Trigonal Cr3Co4Ge2 from first principles

Cr3Co4Ge2 was derived from Fe3Co4Ge2 (P-3m1) by replacing Fe by Cr.

Method
PBEsol: plane-wave DFT (our DFT code), gave the structure
PET-OMat-S: machine-learned potential, relaxed for itself
r2SCAN: meta-GGA DFT (our DFT code), relaxed for itself
LDA: plane-wave DFT (VASP), at the PBEsol geometry

Computing times, on virtual CPUs of a shared Intel Xeon server
Method | k-points | One run
PBEsol (our DFT code) | 9×9×4 | 59 s on 1 CPU
LDA (VASP) | 9×9×4 | not given
r2SCAN (our DFT code) | 9×9×4 | 1.8 min on 1 CPU
HSE06 (our DFT code) | 9×9×4 | 87 s on 12 CPUs
HISS (our DFT code) | 9×9×4 | 74 s on 16 CPUs
PET-OMat-S | n/a | 1.1 s on 1 CPU
PBEsol+DMFT (w2dynamics) | 14×14×6 | not given
One run is the wall time to compute the 9-atom cell from scratch, at fixed geometry with those k-points, plus any analysis of its bands, orbitals and charges, which differs between methods. DMFT's k-points and times are for primitive cells, which can have fewer atoms, and one run covers its bands and all the iterations of its loop.

The density of states is a broadened average over interpolated bands, and can be 20% or more from the value at the Fermi level itself. Bulk Cr3Co4Ge2 was computed with parallel spins. At its relaxed geometry under PBEsol, the lower of two antiparallel starts ends about 25 meV per magnetic atom higher, and no other order was tried.

Structure
The crystal is trigonal (P-3m1). Its primitive cell in POSCAR format:
Cr3Co4Ge2
1.0
3.9694 0 0
-1.9847 3.4376 0
0 0 7.4289
Cr Co Ge
3 4 2
Direct
0 0 0
0.3333 0.6667 0.4494
0.6667 0.3333 0.5506
0 0 0.3322
0 0 0.6678
0.3333 0.6667 0.1158
0.6667 0.3333 0.8842
0.3333 0.6667 0.7853
0.6667 0.3333 0.2147

Stability
At 0 K, PBEsol finds no imaginary vibration at the zone centre.

Properties
Property | Method and value
Formation energy (eV/atom) | PBEsol gives −0.050, PET-OMat-S gives −0.036
Spin moment per atom (μB) | PBEsol gives 0.77, r2SCAN gives 0.99, LDA gives 0.72
Volume per atom (Å³) | PBEsol gives 11.26, PET-OMat-S gives 11.86
Bulk modulus (GPa) | PBEsol gives 232, PET-OMat-S gives 173
Density of states at E_F (states/eV per atom) | PBEsol gives 0.90, r2SCAN gives 0.61, LDA gives 1.11
Shear modulus (GPa) | PBEsol gives 76, PET-OMat-S gives 56
Debye temperature from elasticity (K) | PBEsol gives 438, PET-OMat-S gives 380

It has no band gap in PBEsol, and the states at the Fermi level are mainly Cr d and Co d. Dynamical mean-field theory (PBEsol+DMFT in w2dynamics; U = 7.3 eV and J = 0.88 eV on Co d; U = 4.5 eV and J = 0.7 eV on Cr d) describes the paramagnet at 600 K. Such results depend on U and J. The paramagnet is a metal whose carriers scatter off the localised d electrons of Cr, so no mass enhancement is given. It has unscreened d moments of up to 2.8 μB.